Relaxed structures: Pt2CuAl

One point defect at a time was put into Pt2CuAl: Pt-on-Al antisite; Al-on-Pt antisite; He interstitial. The perfect cell has 32 atoms. Its lattice was held, and the atoms relaxed.

Pt2CuAl (P4/mmm), relaxed in r2SCAN+D3(BJ):
{"group": "P4/mmm", "cell": {"a": 3.951, "c": 3.466}, "sites": [["Al", "1c", 0.5, 0.5, 0], ["Cu", "1a", 0, 0, 0], ["Pt", "2e", 0, 0.5, 0.5]]}

A neutral Pt-on-Al antisite in Pt2CuAl (P4/mmm), 32-atom cell, relaxed in r2SCAN:
{"group": "I4/mmm", "cell": {"a": 7.939, "c": 13.963}, "sites": [["Al", "2a", 0, 0, 0], ["Al", "4c", 0, 0.5, 0], ["Al", "4d", 0, 0.5, 0.25], ["Al", "4e", 0, 0, 0.2488], ["Cu", "8f", 0.25, 0.25, 0.25], ["Cu", "8h", 0.2444, 0.2444, 0.5], ["Pt", "2b", 0, 0, 0.5], ["Pt", "16n", 0, 0.2481, 0.1224], ["Pt", "16n", 0, 0.2542, 0.3698]]}

A neutral Pt-on-Al antisite in Pt2CuAl (P4/mmm), 32-atom cell, relaxed in PBEsol:
{"group": "I4/mmm", "cell": {"a": 7.888, "c": 13.996}, "sites": [["Al", "2a", 0, 0, 0], ["Al", "4c", 0, 0.5, 0], ["Al", "4d", 0, 0.5, 0.25], ["Al", "4e", 0, 0, 0.2489], ["Cu", "8f", 0.25, 0.25, 0.25], ["Cu", "8h", 0.245, 0.245, 0.5], ["Pt", "2b", 0, 0, 0.5], ["Pt", "16n", 0, 0.2484, 0.1228], ["Pt", "16n", 0, 0.2536, 0.3704]]}

A neutral Al-on-Pt antisite in Pt2CuAl (P4/mmm), 32-atom cell, relaxed in r2SCAN:
{"group": "Immm", "cell": {"a": 7.939, "b": 7.939, "c": 13.963}, "sites": [["Al", "2b", 0, 0.5, 0.5], ["Al", "8l", 0, 0.2363, 0.3685], ["Al", "8l", 0, 0.2518, 0.1229], ["Cu", "8m", 0.243, 0.5, 0.3752], ["Cu", "8m", 0.2488, 0.5, 0.1243], ["Pt", "2a", 0, 0, 0], ["Pt", "2c", 0, 0, 0.5], ["Pt", "2d", 0, 0.5, 0], ["Pt", "4i", 0, 0, 0.2445], ["Pt", "4j", 0, 0.5, 0.2502], ["Pt", "8k", 0.25, 0.25, 0.25], ["Pt", "8n", 0.2362, 0.2564, 0.5]]}

A neutral Al-on-Pt antisite in Pt2CuAl (P4/mmm), 32-atom cell, relaxed in PBEsol:
{"group": "Immm", "cell": {"a": 7.888, "b": 7.888, "c": 13.996}, "sites": [["Al", "2a", 0, 0, 0], ["Al", "8l", 0, 0.2483, 0.377], ["Al", "8l", 0, 0.2637, 0.1312], ["Cu", "8m", 0.2433, 0, 0.1249], ["Cu", "8m", 0.2488, 0, 0.3756], ["Pt", "2b", 0, 0.5, 0.5], ["Pt", "2c", 0, 0, 0.5], ["Pt", "2d", 0, 0.5, 0], ["Pt", "4i", 0, 0, 0.2498], ["Pt", "4j", 0, 0.5, 0.2553], ["Pt", "8k", 0.25, 0.25, 0.25], ["Pt", "8n", 0.2372, 0.244, 0]]}

A neutral He interstitial in Pt2CuAl (P4/mmm), 32-atom cell, relaxed in r2SCAN:
33
Lattice="0 7.9388 0 -7.9388 0 0 3.9694 3.9694 6.9813" pbc="T T T"
Cu -0.024 0.01 0.017
Al -5.963 1.985 0.02
Cu -0.024 3.959 0.017
Al -5.987 5.954 0.103
Pt -3.861 1.985 1.537
Pt -0.1 1.985 1.635
Pt -2.009 4.001 1.729
Pt -4.001 5.954 1.717
Pt -2.009 7.907 1.729
Pt -5.957 3.93 1.786
Pt -0.016 5.954 1.774
Pt -5.957 7.978 1.786
He -4.885 1.985 3.491
Al -2.035 1.985 3.491
Al 1.421 1.985 3.49
Cu -3.928 4.022 3.491
Cu -0.07 3.971 3.491
Al -2.011 5.954 3.491
Al 1.977 5.954 3.491
Cu -3.928 7.886 3.491
Cu -0.07 7.937 3.491
Pt 1.982 3.93 5.195
Pt -0.016 5.954 5.207
Pt 1.982 7.978 5.195
Pt -2.009 4.001 5.253
Pt -4.001 5.954 5.264
Pt -2.009 7.907 5.253
Pt -0.1 9.924 5.347
Pt -3.861 9.924 5.445
Al 1.951 5.954 6.878
Cu -0.024 3.959 6.964
Cu -0.024 7.949 6.964
Al 1.976 9.924 6.962

A neutral He interstitial in Pt2CuAl (P4/mmm), 32-atom cell, relaxed in PBEsol:
33
Lattice="0 7.8882 0 -7.8882 0 0 3.9441 3.9441 6.9981" pbc="T T T"
Cu -0.025 0.017 0.019
Al -5.937 1.972 0.016
Cu -0.026 3.927 0.019
Al -5.941 5.916 0.095
Pt -3.851 1.972 1.535
Pt -0.1 1.972 1.657
Pt -1.999 3.972 1.735
Pt -3.977 5.916 1.727
Pt -1.999 7.86 1.735
Pt -5.921 3.905 1.791
Pt -0.017 5.916 1.765
Pt -5.921 7.927 1.791
He -4.799 1.972 3.499
Al -2.028 1.972 3.499
Al 1.448 1.972 3.499
Cu -3.906 3.999 3.499
Cu -0.07 3.951 3.499
Al -1.991 5.916 3.499
Al 1.953 5.916 3.499
Cu -3.906 7.834 3.499
Cu -0.07 7.882 3.499
Pt 1.967 3.905 5.207
Pt -0.017 5.916 5.233
Pt 1.967 7.927 5.206
Pt -1.999 3.972 5.263
Pt -3.977 5.916 5.271
Pt -1.999 7.86 5.263
Pt -0.099 9.86 5.341
Pt -3.851 9.86 5.463
Al 1.947 5.916 6.903
Cu -0.025 7.906 6.979
Al 1.952 9.86 6.982
Cu -0.025 11.815 6.979

A neutral He interstitial in Pt2CuAl (P4/mmm), 32-atom cell, relaxed in r2SCAN+D3(BJ):
33
Lattice="0 7.9029 0 -7.9029 0 0 3.9515 3.9515 6.9317" pbc="T T T"
Al -5.935 1.976 0.019
Cu -0.023 3.943 0.017
Cu -0.023 7.912 0.017
Al -5.962 5.927 0.101
Pt -3.847 1.976 1.533
Pt -0.1 1.976 1.622
Pt -1.999 3.982 1.715
Pt -3.982 5.927 1.707
Pt -1.999 7.872 1.715
Pt -5.929 3.912 1.774
Pt -0.015 5.927 1.764
Pt -5.929 7.942 1.774
He -4.866 1.976 3.466
Al -2.024 1.976 3.466
Al 1.42 1.976 3.466
Cu -0.07 3.95 3.466
Cu -3.91 3.996 3.466
Al -2.005 5.927 3.466
Al 1.97 5.927 3.466
Cu -3.91 7.858 3.466
Cu -0.07 7.905 3.466
Pt 1.974 3.912 5.157
Pt -1.999 3.982 5.217
Pt -3.982 5.927 5.224
Pt -0.015 5.927 5.167
Pt -1.999 7.872 5.217
Pt 1.974 7.943 5.157
Pt -0.1 9.879 5.31
Pt -3.847 9.879 5.399
Al 1.941 5.927 6.83
Cu -0.023 3.943 6.915
Cu -0.023 7.911 6.915
Al 1.967 9.879 6.913
